Relaxed structures: Fe2CoPd2Ni3

In Fe2CoPd2Ni3, every Co atom was replaced by Mn, Ru, Ir or Pt. Each began in the structure of Fe2CoPd2Ni3, and the atoms and the lattice relaxed within its symmetry.

Fe2PtPd2Ni3 (Pmm2), held on the lattice of Fe2CoPd2Ni3, spin-polarized, relaxed in PBE (VASP):
{"group": "Pmm2", "cell": {"a": 3.659, "b": 3.709, "c": 7.29}, "sites": [["Fe", "1a", 0, 0, 0.5175], ["Fe", "1a", 0, 0, 0.9813], ["Ni", "1b", 0, 0.5, 0.7606], ["Ni", "1c", 0.5, 0, 0.7599], ["Ni", "1d", 0.5, 0.5, 0.9847], ["Pd", "1b", 0, 0.5, 0.2395], ["Pd", "1d", 0.5, 0.5, 0.5174], ["Pt", "1c", 0.5, 0, 0.2391]]}
